Relaxed structures: RuGe

Films of RuGe with (110) faces were cut to different thicknesses. Each has the bulk's composition, and bare surfaces. The in-plane lattice was held at the bulk's, and all atoms relaxed.

The (110) surface of RuGe (Pm-3m), 4.3 Å film, relaxed in PBE (Quantum ESPRESSO):
4
Lattice="3.0353 0 0 0 4.2926 0 0 0 15.1463" pbc="T T F"
Ge 1.518 0 6.46
Ru 0 2.146 6.579
Ru 0 0 8.567
Ge 1.518 2.146 8.686

The (110) surface of RuGe (Pm-3m), 8.6 Å film, relaxed in PBE (Quantum ESPRESSO):
8
Lattice="3.0353 0 0 0 4.2926 0 0 0 19.4389" pbc="T T F"
Ge 1.518 0 6.429
Ru 0 2.146 6.608
Ge 1.518 2.146 8.636
Ru 0 0 8.684
Ge 1.518 0 10.803
Ru 0 2.146 10.755
Ru 0 0 12.831
Ge 1.518 2.146 13.01

The (110) surface of RuGe (Pm-3m), 12.9 Å film, relaxed in PBE (Quantum ESPRESSO):
12
Lattice="3.0353 0 0 0 4.2926 0 0 0 23.7314" pbc="T T F"
Ge 1.518 0 6.402
Ru 0 2.146 6.62
Ge 1.518 2.146 8.638
Ru 0 0 8.692
Ge 1.518 0 10.791
Ru 0 2.146 10.799
Ru 0 0 12.933
Ge 1.518 2.146 12.941
Ru 0 2.146 15.039
Ge 1.518 0 15.094
Ru 0 0 17.111
Ge 1.518 2.146 17.329

The (110) surface of RuGe (Pm-3m), 17.2 Å film, relaxed in PBE (Quantum ESPRESSO):
16
Lattice="3.0353 0 0 0 4.2926 0 0 0 28.024" pbc="T T F"
Ge 1.518 0 6.4
Ru 0 2.146 6.647
Ge 1.518 2.146 8.646
Ru 0 0 8.714
Ge 1.518 0 10.793
Ru 0 2.146 10.816
Ru 0 0 12.949
Ge 1.518 2.146 12.938
Ge 1.518 0 15.086
Ru 0 2.146 15.075
Ru 0 0 17.208
Ge 1.518 2.146 17.231
Ru 0 2.146 19.31
Ge 1.518 0 19.378
Ru 0 0 21.377
Ge 1.518 2.146 21.624
